Relaxed structures: In5AlAs4Sb2

In In5AlAs4Sb2, every As atom was replaced by N or P. Each began in the structure of In5AlAs4Sb2, and the atoms and the lattice relaxed within its symmetry.

In5AlAs4Sb2 (P3m1), relaxed in optB88-vdW (VASP):
{"group": "P3m1", "cell": {"a": 4.419, "c": 21.712}, "sites": [["Al", "1a", 0, 0, 0.7086], ["As", "1a", 0, 0, 0.8227], ["As", "1b", "1/3", "2/3", 0.5143], ["As", "1b", "1/3", "2/3", 0.9857], ["As", "1c", "2/3", "1/3", 0.6783], ["In", "1a", 0, 0, 0.2092], ["In", "1b", "1/3", "2/3", 0.3919], ["In", "1b", "1/3", "2/3", 0.8623], ["In", "1c", "2/3", "1/3", 0.0255], ["In", "1c", "2/3", "1/3", 0.5544], ["Sb", "1a", 0, 0, 0.3398], ["Sb", "1c", "2/3", "1/3", 0.1573]]}

In5AlAs4Sb2 (P3m1), relaxed in MS1 (VASP):
{"group": "P3m1", "cell": {"a": 4.381, "c": 21.535}, "sites": [["Al", "1a", 0, 0, 0.7092], ["As", "1a", 0, 0, 0.8236], ["As", "1b", "1/3", "2/3", 0.513], ["As", "1b", "1/3", "2/3", 0.9867], ["As", "1c", "2/3", "1/3", 0.6774], ["In", "1a", 0, 0, 0.2091], ["In", "1b", "1/3", "2/3", 0.3904], ["In", "1b", "1/3", "2/3", 0.8635], ["In", "1c", "2/3", "1/3", 0.0265], ["In", "1c", "2/3", "1/3", 0.5534], ["Sb", "1a", 0, 0, 0.3393], ["Sb", "1c", "2/3", "1/3", 0.158]]}

In5AlAs4Sb2 (P3m1), relaxed in HSE06 (our DFT code):
{"group": "P3m1", "cell": {"a": 4.372, "c": 21.493}, "sites": [["Al", "1a", 0, 0, 0.709], ["As", "1a", 0, 0, 0.8233], ["As", "1b", "1/3", "2/3", 0.5136], ["As", "1b", "1/3", "2/3", 0.9862], ["As", "1c", "2/3", "1/3", 0.6776], ["In", "1a", 0, 0, 0.2091], ["In", "1b", "1/3", "2/3", 0.3912], ["In", "1b", "1/3", "2/3", 0.863], ["In", "1c", "2/3", "1/3", 0.026], ["In", "1c", "2/3", "1/3", 0.5538], ["Sb", "1a", 0, 0, 0.3396], ["Sb", "1c", "2/3", "1/3", 0.1576]]}

In5AlN4Sb2 (P3m1), unstable to distortion according to a learned potential, relaxed in r2SCAN (our DFT code):
{"group": "P3m1", "cell": {"a": 3.372, "c": 23.409}, "sites": [["Al", "1a", 0, 0, 0.7208], ["In", "1a", 0, 0, 0.2181], ["In", "1b", "1/3", "2/3", 0.4757], ["In", "1b", "1/3", "2/3", 0.8356], ["In", "1c", "2/3", "1/3", 0.6043], ["In", "1c", "2/3", "1/3", 0.9638], ["N", "1a", 0, 0, 0.8003], ["N", "1b", "1/3", "2/3", 0.5689], ["N", "1b", "1/3", "2/3", 0.9272], ["N", "1c", "2/3", "1/3", 0.6979], ["Sb", "1a", 0, 0, 0.3506], ["Sb", "1c", "2/3", "1/3", 0.0868]]}

In5AlN4Sb2 (P3m1), unstable to distortion according to a learned potential, relaxed in PBEsol (our DFT code):
{"group": "P3m1", "cell": {"a": 3.363, "c": 23.046}, "sites": [["Al", "1a", 0, 0, 0.7197], ["In", "1a", 0, 0, 0.2177], ["In", "1b", "1/3", "2/3", 0.4715], ["In", "1b", "1/3", "2/3", 0.8366], ["In", "1c", "2/3", "1/3", 0.6019], ["In", "1c", "2/3", "1/3", 0.9666], ["N", "1a", 0, 0, 0.8007], ["N", "1b", "1/3", "2/3", 0.5657], ["N", "1b", "1/3", "2/3", 0.9294], ["N", "1c", "2/3", "1/3", 0.6967], ["Sb", "1a", 0, 0, 0.3521], ["Sb", "1c", "2/3", "1/3", 0.0915]]}

In5AlN4Sb2 (P3m1), unstable to distortion according to a learned potential, relaxed in r2SCAN+SOC (our DFT code):
{"group": "P3m1", "cell": {"a": 3.372, "c": 23.434}, "sites": [["Al", "1a", 0, 0, 0.7208], ["In", "1a", 0, 0, 0.2183], ["In", "1b", "1/3", "2/3", 0.4762], ["In", "1b", "1/3", "2/3", 0.8356], ["In", "1c", "2/3", "1/3", 0.6046], ["In", "1c", "2/3", "1/3", 0.9636], ["N", "1a", 0, 0, 0.8003], ["N", "1b", "1/3", "2/3", 0.5692], ["N", "1b", "1/3", "2/3", 0.927], ["N", "1c", "2/3", "1/3", 0.6981], ["Sb", "1a", 0, 0, 0.35], ["Sb", "1c", "2/3", "1/3", 0.0863]]}

In5AlN4Sb2 (P3m1), unstable to distortion according to a learned potential, relaxed in MS1 (VASP):
{"group": "P3m1", "cell": {"a": 3.379, "c": 23.107}, "sites": [["Al", "1a", 0, 0, 0.7194], ["In", "1a", 0, 0, 0.2185], ["In", "1b", "1/3", "2/3", 0.4702], ["In", "1b", "1/3", "2/3", 0.8362], ["In", "1c", "2/3", "1/3", 0.6014], ["In", "1c", "2/3", "1/3", 0.9672], ["N", "1a", 0, 0, 0.7999], ["N", "1b", "1/3", "2/3", 0.5647], ["N", "1b", "1/3", "2/3", 0.9295], ["N", "1c", "2/3", "1/3", 0.6967], ["Sb", "1a", 0, 0, 0.3539], ["Sb", "1c", "2/3", "1/3", 0.0925]]}

In5AlN4Sb2 (P3m1), unstable to distortion according to a learned potential, relaxed in HSE06 (our DFT code):
{"group": "P3m1", "cell": {"a": 3.369, "c": 23.247}, "sites": [["Al", "1a", 0, 0, 0.7208], ["In", "1a", 0, 0, 0.2167], ["In", "1b", "1/3", "2/3", 0.475], ["In", "1b", "1/3", "2/3", 0.8358], ["In", "1c", "2/3", "1/3", 0.6038], ["In", "1c", "2/3", "1/3", 0.9642], ["N", "1a", 0, 0, 0.8008], ["N", "1b", "1/3", "2/3", 0.5685], ["N", "1b", "1/3", "2/3", 0.9279], ["N", "1c", "2/3", "1/3", 0.6976], ["Sb", "1a", 0, 0, 0.3509], ["Sb", "1c", "2/3", "1/3", 0.088]]}

In5AlN4Sb2 (P3m1), unstable to distortion according to a learned potential, relaxed in LDA (SIESTA):
{"group": "P3m1", "cell": {"a": 3.345, "c": 23.004}, "sites": [["Al", "1a", 0, 0, 0.72], ["In", "1a", 0, 0, 0.2174], ["In", "1b", "1/3", "2/3", 0.4719], ["In", "1b", "1/3", "2/3", 0.8364], ["In", "1c", "2/3", "1/3", 0.6029], ["In", "1c", "2/3", "1/3", 0.9665], ["N", "1a", 0, 0, 0.8006], ["N", "1b", "1/3", "2/3", 0.5665], ["N", "1b", "1/3", "2/3", 0.9291], ["N", "1c", "2/3", "1/3", 0.6973], ["Sb", "1a", 0, 0, 0.3509], ["Sb", "1c", "2/3", "1/3", 0.0906]]}

In5AlP4Sb2 (P3m1), relaxed in r2SCAN (our DFT code):
{"group": "P3m1", "cell": {"a": 4.27, "c": 21.093}, "sites": [["Al", "1a", 0, 0, 0.7097], ["In", "1a", 0, 0, 0.2095], ["In", "1b", "1/3", "2/3", 0.3982], ["In", "1b", "1/3", "2/3", 0.8597], ["In", "1c", "2/3", "1/3", 0.0194], ["In", "1c", "2/3", "1/3", 0.5573], ["P", "1a", 0, 0, 0.8215], ["P", "1b", "1/3", "2/3", 0.5186], ["P", "1b", "1/3", "2/3", 0.9812], ["P", "1c", "2/3", "1/3", 0.6795], ["Sb", "1a", 0, 0, 0.342], ["Sb", "1c", "2/3", "1/3", 0.1535]]}

In5AlP4Sb2 (P3m1), relaxed in PBEsol (our DFT code):
{"group": "P3m1", "cell": {"a": 4.25, "c": 20.978}, "sites": [["Al", "1a", 0, 0, 0.7091], ["In", "1a", 0, 0, 0.2096], ["In", "1b", "1/3", "2/3", 0.3989], ["In", "1b", "1/3", "2/3", 0.8592], ["In", "1c", "2/3", "1/3", 0.0186], ["In", "1c", "2/3", "1/3", 0.5577], ["P", "1a", 0, 0, 0.8216], ["P", "1b", "1/3", "2/3", 0.5193], ["P", "1b", "1/3", "2/3", 0.981], ["P", "1c", "2/3", "1/3", 0.6799], ["Sb", "1a", 0, 0, 0.342], ["Sb", "1c", "2/3", "1/3", 0.153]]}

In5AlP4Sb2 (P3m1), relaxed in optB88-vdW (VASP):
{"group": "P3m1", "cell": {"a": 4.302, "c": 21.267}, "sites": [["Al", "1a", 0, 0, 0.7094], ["In", "1a", 0, 0, 0.2096], ["In", "1b", "1/3", "2/3", 0.3992], ["In", "1b", "1/3", "2/3", 0.8589], ["In", "1c", "2/3", "1/3", 0.0185], ["In", "1c", "2/3", "1/3", 0.5581], ["P", "1a", 0, 0, 0.821], ["P", "1b", "1/3", "2/3", 0.5195], ["P", "1b", "1/3", "2/3", 0.9805], ["P", "1c", "2/3", "1/3", 0.6802], ["Sb", "1a", 0, 0, 0.3422], ["Sb", "1c", "2/3", "1/3", 0.1529]]}

In5AlP4Sb2 (P3m1), relaxed in r2SCAN+SOC (our DFT code):
{"group": "P3m1", "cell": {"a": 4.268, "c": 21.091}, "sites": [["Al", "1a", 0, 0, 0.7097], ["In", "1a", 0, 0, 0.2095], ["In", "1b", "1/3", "2/3", 0.3982], ["In", "1b", "1/3", "2/3", 0.8597], ["In", "1c", "2/3", "1/3", 0.0194], ["In", "1c", "2/3", "1/3", 0.5573], ["P", "1a", 0, 0, 0.8215], ["P", "1b", "1/3", "2/3", 0.5186], ["P", "1b", "1/3", "2/3", 0.9812], ["P", "1c", "2/3", "1/3", 0.6794], ["Sb", "1a", 0, 0, 0.342], ["Sb", "1c", "2/3", "1/3", 0.1534]]}

In5AlP4Sb2 (P3m1), relaxed in MS1 (VASP):
{"group": "P3m1", "cell": {"a": 4.271, "c": 21.141}, "sites": [["Al", "1a", 0, 0, 0.7096], ["In", "1a", 0, 0, 0.2096], ["In", "1b", "1/3", "2/3", 0.3971], ["In", "1b", "1/3", "2/3", 0.86], ["In", "1c", "2/3", "1/3", 0.021], ["In", "1c", "2/3", "1/3", 0.5566], ["P", "1a", 0, 0, 0.8215], ["P", "1b", "1/3", "2/3", 0.5178], ["P", "1b", "1/3", "2/3", 0.9819], ["P", "1c", "2/3", "1/3", 0.679], ["Sb", "1a", 0, 0, 0.3416], ["Sb", "1c", "2/3", "1/3", 0.1544]]}

In5AlP4Sb2 (P3m1), relaxed in HSE06 (our DFT code):
{"group": "P3m1", "cell": {"a": 4.266, "c": 21.062}, "sites": [["Al", "1a", 0, 0, 0.7096], ["In", "1a", 0, 0, 0.2094], ["In", "1b", "1/3", "2/3", 0.3979], ["In", "1b", "1/3", "2/3", 0.8598], ["In", "1c", "2/3", "1/3", 0.0196], ["In", "1c", "2/3", "1/3", 0.5572], ["P", "1a", 0, 0, 0.8217], ["P", "1b", "1/3", "2/3", 0.5185], ["P", "1b", "1/3", "2/3", 0.9814], ["P", "1c", "2/3", "1/3", 0.6793], ["Sb", "1a", 0, 0, 0.342], ["Sb", "1c", "2/3", "1/3", 0.1536]]}

In5AlP4Sb2 (P3m1), relaxed in LDA (SIESTA):
{"group": "P3m1", "cell": {"a": 4.236, "c": 20.882}, "sites": [["Al", "1a", 0, 0, 0.7088], ["In", "1a", 0, 0, 0.2095], ["In", "1b", "1/3", "2/3", 0.3983], ["In", "1b", "1/3", "2/3", 0.8595], ["In", "1c", "2/3", "1/3", 0.0192], ["In", "1c", "2/3", "1/3", 0.5575], ["P", "1a", 0, 0, 0.8218], ["P", "1b", "1/3", "2/3", 0.519], ["P", "1b", "1/3", "2/3", 0.9814], ["P", "1c", "2/3", "1/3", 0.6798], ["Sb", "1a", 0, 0, 0.3419], ["Sb", "1c", "2/3", "1/3", 0.1533]]}

In5AlP4Sb2 (P3m1), held on the lattice of In5AlAs4Sb2, relaxed in r2SCAN (our DFT code):
{"group": "P3m1", "cell": {"a": 4.373, "c": 21.505}, "sites": [["Al", "1a", 0, 0, 0.7102], ["In", "1a", 0, 0, 0.2092], ["In", "1b", "1/3", "2/3", 0.3974], ["In", "1b", "1/3", "2/3", 0.8599], ["In", "1c", "2/3", "1/3", 0.0197], ["In", "1c", "2/3", "1/3", 0.5569], ["P", "1a", 0, 0, 0.8215], ["P", "1b", "1/3", "2/3", 0.518], ["P", "1b", "1/3", "2/3", 0.9813], ["P", "1c", "2/3", "1/3", 0.6788], ["Sb", "1a", 0, 0, 0.3426], ["Sb", "1c", "2/3", "1/3", 0.1546]]}

In5AlP4Sb2 (P3m1), held on the lattice of In5AlAs4Sb2, relaxed in PBEsol (our DFT code):
{"group": "P3m1", "cell": {"a": 4.357, "c": 21.397}, "sites": [["Al", "1a", 0, 0, 0.7098], ["In", "1a", 0, 0, 0.2092], ["In", "1b", "1/3", "2/3", 0.3981], ["In", "1b", "1/3", "2/3", 0.8594], ["In", "1c", "2/3", "1/3", 0.019], ["In", "1c", "2/3", "1/3", 0.5571], ["P", "1a", 0, 0, 0.8217], ["P", "1b", "1/3", "2/3", 0.5185], ["P", "1b", "1/3", "2/3", 0.9812], ["P", "1c", "2/3", "1/3", 0.6791], ["Sb", "1a", 0, 0, 0.3426], ["Sb", "1c", "2/3", "1/3", 0.1542]]}

In5AlP4Sb2 (P3m1), held on the lattice of In5AlAs4Sb2, relaxed in r2SCAN+SOC (our DFT code):
{"group": "P3m1", "cell": {"a": 4.371, "c": 21.502}, "sites": [["Al", "1a", 0, 0, 0.7102], ["In", "1a", 0, 0, 0.2092], ["In", "1b", "1/3", "2/3", 0.3975], ["In", "1b", "1/3", "2/3", 0.8599], ["In", "1c", "2/3", "1/3", 0.0197], ["In", "1c", "2/3", "1/3", 0.5569], ["P", "1a", 0, 0, 0.8216], ["P", "1b", "1/3", "2/3", 0.518], ["P", "1b", "1/3", "2/3", 0.9813], ["P", "1c", "2/3", "1/3", 0.6788], ["Sb", "1a", 0, 0, 0.3426], ["Sb", "1c", "2/3", "1/3", 0.1546]]}

In5AlP4Sb2 (P3m1), held on the lattice of In5AlAs4Sb2, relaxed in MS1 (VASP):
{"group": "P3m1", "cell": {"a": 4.381, "c": 21.535}, "sites": [["Al", "1a", 0, 0, 0.71], ["In", "1a", 0, 0, 0.2094], ["In", "1b", "1/3", "2/3", 0.3966], ["In", "1b", "1/3", "2/3", 0.86], ["In", "1c", "2/3", "1/3", 0.021], ["In", "1c", "2/3", "1/3", 0.5561], ["P", "1a", 0, 0, 0.8214], ["P", "1b", "1/3", "2/3", 0.5173], ["P", "1b", "1/3", "2/3", 0.9819], ["P", "1c", "2/3", "1/3", 0.6783], ["Sb", "1a", 0, 0, 0.3424], ["Sb", "1c", "2/3", "1/3", 0.1556]]}

In5AlP4Sb2 (P3m1), held on the lattice of In5AlAs4Sb2, relaxed in HSE06 (our DFT code):
{"group": "P3m1", "cell": {"a": 4.372, "c": 21.493}, "sites": [["Al", "1a", 0, 0, 0.7102], ["In", "1a", 0, 0, 0.2091], ["In", "1b", "1/3", "2/3", 0.3972], ["In", "1b", "1/3", "2/3", 0.86], ["In", "1c", "2/3", "1/3", 0.0199], ["In", "1c", "2/3", "1/3", 0.5567], ["P", "1a", 0, 0, 0.8217], ["P", "1b", "1/3", "2/3", 0.5178], ["P", "1b", "1/3", "2/3", 0.9815], ["P", "1c", "2/3", "1/3", 0.6786], ["Sb", "1a", 0, 0, 0.3426], ["Sb", "1c", "2/3", "1/3", 0.1548]]}

In5AlP4Sb2 (P3m1), held on the lattice of In5AlAs4Sb2, relaxed in LDA (SIESTA):
{"group": "P3m1", "cell": {"a": 4.339, "c": 21.306}, "sites": [["Al", "1a", 0, 0, 0.7094], ["In", "1a", 0, 0, 0.2092], ["In", "1b", "1/3", "2/3", 0.3975], ["In", "1b", "1/3", "2/3", 0.8598], ["In", "1c", "2/3", "1/3", 0.0197], ["In", "1c", "2/3", "1/3", 0.5568], ["P", "1a", 0, 0, 0.8219], ["P", "1b", "1/3", "2/3", 0.5181], ["P", "1b", "1/3", "2/3", 0.9817], ["P", "1c", "2/3", "1/3", 0.6789], ["Sb", "1a", 0, 0, 0.3424], ["Sb", "1c", "2/3", "1/3", 0.1546]]}
